Relaxed structures: NbSSe

One point defect at a time was put into NbSSe: Se vacancy; Nb vacancy (next to 6 Se); Nb vacancy (next to 6 S). The perfect cell has 24 atoms. Its lattice was held, and the atoms relaxed.

NbSSe (P-6m2), relaxed in PBE+D3(BJ) (VASP):
{"group": "P-6m2", "cell": {"a": 3.358, "c": 11.819}, "sites": [["Nb", "1e", "2/3", "1/3", 0], ["Nb", "1f", "2/3", "1/3", 0.5], ["S", "2g", 0, 0, 0.1303], ["Se", "2h", "1/3", "2/3", 0.3557]]}

A neutral Se vacancy in NbSSe (P-6m2), 24-atom cell, relaxed in PBE+D3(BJ) (VASP):
{"group": "P3m1", "cell": {"a": 6.716, "c": 11.819}, "sites": [["Nb", "1c", "2/3", "1/3", 0.0002], ["Nb", "1c", "2/3", "1/3", 0.4979], ["Nb", "3d", 0.1631, 0.3263, 0.9998], ["Nb", "3d", 0.1834, 0.3668, 0.4966], ["S", "1b", "1/3", "2/3", 0.1274], ["S", "1b", "1/3", "2/3", 0.8722], ["S", "3d", 0.3341, 0.167, 0.8688], ["S", "3d", 0.3343, 0.1672, 0.1315], ["Se", "1a", 0, 0, 0.3827], ["Se", "3d", 0.5, 0, 0.349], ["Se", "3d", 0.5008, 0.0015, 0.646]]}

A neutral Nb vacancy (next to 6 Se) in NbSSe (P-6m2), 24-atom cell, relaxed in PBE+D3(BJ) (VASP):
{"group": "P-6m2", "cell": {"a": 6.716, "c": 11.819}, "sites": [["Nb", "1a", 0, 0, 0], ["Nb", "3j", 0.5047, 0.0094, 0], ["Nb", "3k", 0.5047, 0.0094, 0.5], ["S", "2i", "2/3", "1/3", 0.1349], ["S", "6n", 0.1678, 0.3356, 0.1289], ["Se", "2h", "1/3", "2/3", 0.359], ["Se", "6n", 0.3295, 0.1647, 0.3585]]}

A neutral Nb vacancy (next to 6 S) in NbSSe (P-6m2), 24-atom cell, relaxed in PBE+D3(BJ) (VASP):
{"group": "P-6m2", "cell": {"a": 6.716, "c": 11.819}, "sites": [["Nb", "1b", 0, 0, 0.5], ["Nb", "3j", 0.0137, 0.5069, 0], ["Nb", "3k", 0.008, 0.504, 0.5], ["S", "2i", "2/3", "1/3", 0.1276], ["S", "6n", 0.1704, 0.3408, 0.1298], ["Se", "2h", "1/3", "2/3", 0.3506], ["Se", "6n", 0.3347, 0.1673, 0.3569]]}
